Relaxed structures: Cd2ZnS3

One point defect at a time was put into Cd2ZnS3: Cd vacancy (site 2 of 2); Zn-on-Cd antisite (site 2 of 2); S interstitial. The perfect cell has 24 atoms. Its lattice was held, and the atoms relaxed.

Cd2ZnS3 (Pmn21), relaxed in r2SCAN:
{"group": "Pmn2_1", "cell": {"a": 4.018, "b": 12.235, "c": 5.682}, "sites": [["Cd", "2a", 0, 0.2346, 0.9969], ["Cd", "2a", 0, 0.5887, 0.0001], ["S", "2a", 0, 0.0701, 0.7217], ["S", "2a", 0, 0.4124, 0.7685], ["S", "2a", 0, 0.7657, 0.7686], ["Zn", "2a", 0, 0.9251, 0.9943]]}

Cd2ZnS3 (Pmn21), relaxed in r2SCAN+rVV10:
{"group": "Pmn2_1", "cell": {"a": 3.996, "b": 12.195, "c": 5.653}, "sites": [["Cd", "2a", 0, 0.2343, 0.9964], ["Cd", "2a", 0, 0.5888, 0.9991], ["S", "2a", 0, 0.0698, 0.7215], ["S", "2a", 0, 0.4123, 0.769], ["S", "2a", 0, 0.7658, 0.769], ["Zn", "2a", 0, 0.9251, 0.9949]]}

A neutral Cd vacancy (site 2 of 2) in Cd2ZnS3 (Pmn21), 24-atom cell, spin-polarized, relaxed in r2SCAN:
23
Lattice="-4.0175 0 -5.6817 4.0175 0 -5.6817 0 -12.2353 0" pbc="T T T"
Cd 0 -5.108 -11.323
Zn 0 -0.852 -11.336
S 0 -7.289 -10.123
S 0 -2.856 -10.073
S 0 -11.404 -9.73
Cd -1.957 -7.265 -8.556
Cd 1.957 -7.265 -8.556
Zn -1.995 -11.252 -8.474
Zn 1.995 -11.252 -8.474
Cd -2.005 -2.871 -8.503
Cd 2.005 -2.871 -8.503
S -2.045 -9.352 -7.158
S 2.045 -9.352 -7.158
S -2.019 -5.064 -7.228
S 2.019 -5.064 -7.228
S -2.006 -0.846 -6.944
S 2.006 -0.846 -6.944
Cd 0 -9.343 -5.681
Cd 0 -5.036 -5.707
Zn 0 -0.89 -5.635
S 0 -7.169 -4.352
S 0 -2.863 -4.376
S 0 -11.356 -4.085

A neutral Cd vacancy (site 2 of 2) in Cd2ZnS3 (Pmn21), 24-atom cell, spin-polarized, relaxed in PBEsol (doubtful):
23
Lattice="-3.9866 0 -5.6424 3.9866 0 -5.6424 0 -12.1161 0" pbc="T T T"
Cd 0 -5.075 -11.236
Zn 0 -0.822 -11.205
S 0 -7.254 -10.065
S 0 -2.849 -9.994
S 0 -11.2 -9.696
Cd -1.934 -7.221 -8.502
Cd 1.934 -7.221 -8.502
Zn -1.96 -11.124 -8.423
Zn 1.96 -11.124 -8.423
Cd -1.99 -2.846 -8.433
Cd 1.99 -2.846 -8.433
S -2.007 -5.032 -7.178
S 2.007 -5.032 -7.178
S -2.089 -9.255 -7.081
S 2.089 -9.255 -7.081
S -1.999 -0.837 -6.895
S 1.999 -0.837 -6.895
Cd 0 -9.25 -5.701
Cd 0 -4.995 -5.669
Zn 0 -0.873 -5.602
S 0 -7.11 -4.327
S 0 -2.842 -4.342
S 0 -11.224 -4.068

A neutral Cd vacancy (site 2 of 2) in Cd2ZnS3 (Pmn21), 24-atom cell, spin-polarized, relaxed in r2SCAN+rVV10:
23
Lattice="-3.9965 0 -5.6529 3.9965 0 -5.6529 0 -12.1947 0" pbc="T T T"
Cd 0 -5.114 -11.25
Zn 0 -0.831 -11.272
S 0 -7.311 -10.079
S 0 -2.849 -10.034
S 0 -11.316 -9.696
Cd -1.949 -7.265 -8.503
Cd 1.949 -7.265 -8.503
Cd -1.993 -2.859 -8.457
Cd 1.993 -2.859 -8.457
Zn -1.985 -11.192 -8.434
Zn 1.985 -11.192 -8.434
S -2.012 -5.054 -7.2
S 2.012 -5.054 -7.2
S -2.09 -9.324 -7.083
S 2.09 -9.324 -7.083
S -1.996 -0.835 -6.915
S 1.996 -0.835 -6.915
Cd 0 -9.314 -5.68
Cd 0 -5.021 -5.677
Zn 0 -0.879 -5.614
S 0 -2.851 -4.361
S 0 -7.15 -4.337
S 0 -11.312 -4.07

A neutral Zn-on-Cd antisite (site 2 of 2) in Cd2ZnS3 (Pmn21), 24-atom cell, relaxed in r2SCAN:
24
Lattice="-4.0175 0 -5.6817 4.0175 0 -5.6817 0 -12.2353 0" pbc="T T T"
Zn 0 -9.354 -11.351
Cd 0 -5.103 -11.359
Zn 0 -0.862 -11.332
S 0 -7.345 -10.095
S 0 -2.865 -10.083
S 0 -11.224 -9.846
Zn -2.011 -11.266 -8.486
Zn 2.011 -11.266 -8.486
Cd -2.001 -7.262 -8.521
Cd 2.001 -7.262 -8.521
Cd -2.001 -2.877 -8.51
Cd 2.001 -2.877 -8.51
S -2.006 -5.074 -7.223
S 2.006 -5.074 -7.223
S -2.12 -9.371 -7.091
S 2.12 -9.371 -7.091
S -2 -0.841 -6.963
S 2 -0.841 -6.963
Cd 0 -9.352 -5.673
Cd 0 -5.028 -5.686
Zn 0 -0.904 -5.653
S 0 -7.184 -4.359
S 0 -2.861 -4.372
S 0 -11.363 -4.101

A neutral Zn-on-Cd antisite (site 2 of 2) in Cd2ZnS3 (Pmn21), 24-atom cell, relaxed in PBEsol:
24
Lattice="-3.9866 0 -5.6424 3.9866 0 -5.6424 0 -12.1161 0" pbc="T T T"
Zn 0 -9.258 -11.272
Cd 0 -5.053 -11.281
Zn 0 -0.858 -11.258
S 0 -7.266 -10.019
S 0 -2.844 -10.009
S 0 -11.115 -9.78
Cd -1.985 -7.187 -8.462
Cd 1.985 -7.187 -8.462
Cd -1.986 -2.855 -8.452
Cd 1.986 -2.855 -8.452
Zn -1.993 -11.155 -8.433
Zn 1.993 -11.155 -8.433
S -1.99 -5.026 -7.166
S 1.99 -5.026 -7.166
S -2.101 -9.274 -7.041
S 2.101 -9.274 -7.041
S -1.985 -0.838 -6.918
S 1.985 -0.838 -6.918
Cd 0 -9.255 -5.635
Cd 0 -4.98 -5.646
Zn 0 -0.897 -5.619
S 0 -7.112 -4.322
S 0 -2.837 -4.336
S 0 -11.247 -4.076

A neutral Zn-on-Cd antisite (site 2 of 2) in Cd2ZnS3 (Pmn21), 24-atom cell, relaxed in r2SCAN+rVV10:
24
Lattice="-3.9965 0 -5.6529 3.9965 0 -5.6529 0 -12.1947 0" pbc="T T T"
Zn 0 -9.325 -11.293
Cd 0 -5.087 -11.293
Zn 0 -0.857 -11.278
S 0 -7.323 -10.046
S 0 -2.854 -10.036
S 0 -11.188 -9.796
Cd -1.99 -7.238 -8.473
Cd 1.99 -7.238 -8.473
Cd -1.99 -2.865 -8.463
Cd 1.99 -2.865 -8.463
Zn -1.998 -11.229 -8.448
Zn 1.998 -11.229 -8.448
S -1.996 -5.057 -7.189
S 1.996 -5.057 -7.189
S -2.11 -9.342 -7.056
S 2.11 -9.342 -7.056
S -1.989 -0.835 -6.928
S 1.989 -0.835 -6.928
Cd 0 -5.01 -5.652
Cd 0 -9.323 -5.643
Zn 0 -0.9 -5.627
S 0 -2.849 -4.351
S 0 -7.161 -4.339
S 0 -11.327 -4.079

A neutral S interstitial in Cd2ZnS3 (Pmn21), 24-atom cell, relaxed in r2SCAN:
25
Lattice="-4.0175 0 -5.6817 4.0175 0 -5.6817 0 -12.2353 0" pbc="T T T"
S 0.062 -7.161 -9.985
S -0.097 -11.238 -9.79
S 0.351 -2.939 -9.767
Zn 1.942 -11.131 -8.537
Cd -1.961 -7.084 -8.496
Zn -2.046 -11.201 -8.409
Cd -1.8 -2.737 -8.439
S 1.247 -0.682 -7.295
S -1.992 -9.247 -7.172
S -1.923 -4.94 -7.175
S 1.994 -9.337 -7.139
S 2.227 -5.354 -7.082
S -2.042 -0.735 -6.88
S 2.699 -1.904 -6.542
Cd 0.154 -4.956 -5.774
Cd -4.016 -9.257 -5.681
Cd 0 -9.288 -5.618
Cd -3.857 -4.966 -5.547
Zn -0.185 -0.777 -5.496
Zn -3.721 -0.919 -5.306
S 0.085 -7.098 -4.378
S 0.292 -2.804 -4.445
S -0.051 -11.26 -3.996
Cd -1.911 -7.323 -2.898
Cd -1.521 -3.401 -2.896

A neutral S interstitial in Cd2ZnS3 (Pmn21), 24-atom cell, relaxed in PBEsol:
25
Lattice="-3.9866 0 -5.6424 3.9866 0 -5.6424 0 -12.1161 0" pbc="T T T"
S 0.069 -7.083 -9.908
S -0.076 -11.12 -9.712
S 0.346 -2.909 -9.701
Zn 1.949 -11.036 -8.467
Zn -2.021 -11.087 -8.363
Cd -1.945 -7.013 -8.444
Cd -1.789 -2.723 -8.392
S 1.216 -0.718 -7.285
S 1.993 -9.254 -7.073
S -1.972 -9.149 -7.122
S -1.908 -4.895 -7.125
S 2.205 -5.301 -7.025
S -2.042 -0.735 -6.855
S 2.641 -1.935 -6.438
Cd 0.147 -4.899 -5.73
Cd -3.969 -9.158 -5.632
Cd 0.002 -9.178 -5.584
Cd -3.825 -4.914 -5.515
Zn -0.195 -0.752 -5.478
Zn -3.702 -0.902 -5.28
S 0.285 -2.765 -4.415
S 0.08 -7.017 -4.34
S -0.038 -11.135 -3.983
Cd -1.894 -7.259 -2.866
Cd -1.503 -3.365 -2.871

A neutral S interstitial in Cd2ZnS3 (Pmn21), 24-atom cell, relaxed in r2SCAN+rVV10:
25
Lattice="-3.9965 0 -5.6529 3.9965 0 -5.6529 0 -12.1947 0" pbc="T T T"
S 0.052 -7.134 -9.932
S -0.106 -11.199 -9.739
S 0.365 -2.926 -9.7
Zn 1.928 -11.11 -8.496
Zn -2.039 -11.15 -8.365
Cd -1.965 -7.042 -8.447
Cd -1.782 -2.702 -8.387
S 1.243 -0.706 -7.27
S 1.975 -9.323 -7.101
S -1.99 -9.201 -7.137
S -1.928 -4.903 -7.141
S 2.222 -5.363 -7.047
S -2.033 -0.713 -6.838
S 2.7 -1.922 -6.516
Cd 0.152 -4.928 -5.764
Cd -0.009 -9.255 -5.584
Cd 3.991 -9.223 -5.649
Cd -3.845 -4.938 -5.502
Zn -0.177 -0.77 -5.468
Zn -3.703 -0.919 -5.269
S 0.079 -7.062 -4.369
S 0.312 -2.79 -4.433
S -0.05 -11.22 -3.974
Cd -1.902 -7.324 -2.891
Cd -1.481 -3.427 -2.89
